Computed properties of Pt4Al3Ga (Im-3m)

This crystal was derived from PdAl (Pm-3m) by replacing Pd by Pt, then replacing 25% of the Al by Ga in an ordered pattern.

Structure relaxed by r2SCAN in our DFT code. Also run on that structure: RPA@r2SCAN (VASP). Relaxed separately: the hybrid HSE06 (our DFT code) and PBEsol (our DFT code).

Computing times, on virtual CPUs of a shared AMD EPYC server
Method | k-points | One run
r2SCAN (our DFT code) | 9×9×9 | 27 s on 1 CPU
PBEsol (our DFT code) | 9×9×9 | 15 s on 1 CPU
rSCAN (VASP) | 9×9×9 | not given
HSE06 (our DFT code) | 7×7×7 | 35 s on 6 CPUs
RPA@r2SCAN (VASP) | n/a | not given
One run is the wall time to compute the 8-atom cell from scratch, at fixed geometry with those k-points, plus any analysis of its bands, orbitals and charges, which differs between methods. The RPA's time for a cell covers about twenty starts of its program, on the primitive cell and several k-meshes, which count as one run.

A machine-learned potential finds that this structure, once disturbed, distorts and gains at least 14 meV per atom. The RPA's numerical error is about 5 meV per atom in a crystal with a clear gap and 15 in one without, or at times three times that, so it doesn't resolve smaller differences. HSE06 tends to make a metal's bands too wide and its moments too large, so a GGA is often nearer to measurement. The density of states is a broadened average over interpolated bands, and can be 20% or more from the value at the Fermi level itself.

The crystal is cubic (Im-3m). Its primitive cell in fractional coordinates:
a, b, c = 5.321, 5.321, 5.321 Å; α, β, γ = 70.53°, 70.53°, 109.47°
Ga 0.5 0 0
Al 0.5 0.5 0.5
Al 0 0 0.5
Al 0 0.5 0
Pt 0 0 0
Pt 0 0.5 0.5
Pt 0.5 0 0.5
Pt 0.5 0.5 0

Property | r2SCAN | HSE06 | PBEsol | RPA@r2SCAN
Formation energy (eV/atom) | −0.857 | −0.975 | −0.821 | −0.835
Volume per atom (Å³) | 14.50 | 14.50 | 14.40 | n/a
Bulk modulus (GPa) | n/a | n/a | 201 | n/a
Density of states within 0.4 eV of E_F (states/eV per atom) | 0.32 | 0.27 | 0.35 | n/a

It has no band gap in r2SCAN, and the states at the Fermi level are mainly Pt d and Al p. It has none in HSE06 either.

At 0 K, r2SCAN finds no imaginary vibration at the zone centre, though vdW-DF3-opt2 in the program Quantum ESPRESSO finds a vibration that is very soft or unstable.